Relaxed structures: GaAl4N5

One point defect at a time was put into GaAl4N5: Ga-on-Al antisite (site 4 of 4); Al-on-Ga antisite. The perfect cell has 40 atoms. Its lattice was held, and the atoms relaxed.

A neutral Ga-on-Al antisite (site 4 of 4) in GaAl4N5 (R3m), 40-atom cell, relaxed in PBEsol (VASP):
{"group": "R3m", "cell": {"a": 6.225, "c": 38.118}, "sites": [["Al", "3a", 0, 0, 0.2997], ["Al", "3a", 0, 0, 0.5008], ["Al", "3a", 0, 0, 0.6994], ["Al", "9b", 0.0012, 0.5006, 0.3], ["Al", "9b", 0.1668, 0.3336, 0.0325], ["Al", "9b", 0.1668, 0.3337, 0.2336], ["Al", "9b", 0.1671, 0.3342, 0.8338], ["Ga", "3a", 0, 0, 0.0998], ["Ga", "3a", 0, 0, 0.9003], ["Ga", "9b", 0.0002, 0.5001, 0.1001], ["N", "3a", 0, 0, 0.1509], ["N", "3a", 0, 0, 0.3494], ["N", "3a", 0, 0, 0.5506], ["N", "3a", 0, 0, 0.7488], ["N", "3a", 0, 0, 0.9513], ["N", "9b", 0.0002, 0.5001, 0.1514], ["N", "9b", 0.0005, 0.5003, 0.3497], ["N", "9b", 0.1668, 0.3336, 0.2833], ["N", "9b", 0.1669, 0.3337, 0.0819], ["N", "9b", 0.1703, 0.3405, 0.8834]]}

A neutral Al-on-Ga antisite in GaAl4N5 (R3m), 40-atom cell, relaxed in PBEsol (VASP):
{"group": "R3m", "cell": {"a": 6.225, "c": 38.118}, "sites": [["Al", "3a", 0, 0, 0.1001], ["Al", "3a", 0, 0, 0.3], ["Al", "3a", 0, 0, 0.5008], ["Al", "3a", 0, 0, 0.6991], ["Al", "3a", 0, 0, 0.9], ["Al", "9b", 0.0002, 0.5001, 0.9002], ["Al", "9b", 0.0007, 0.5004, 0.6995], ["Al", "9b", 0.1668, 0.3336, 0.6331], ["Al", "9b", 0.1672, 0.3344, 0.8338], ["Ga", "9b", 0.0003, 0.5001, 0.1001], ["N", "3a", 0, 0, 0.15], ["N", "3a", 0, 0, 0.3499], ["N", "3a", 0, 0, 0.5506], ["N", "3a", 0, 0, 0.7486], ["N", "3a", 0, 0, 0.9498], ["N", "9b", 0.0002, 0.5001, 0.1514], ["N", "9b", 0.0003, 0.5001, 0.9501], ["N", "9b", 0.007, 0.5035, 0.7491], ["N", "9b", 0.1668, 0.3335, 0.6829], ["N", "9b", 0.1669, 0.3339, 0.8836]]}
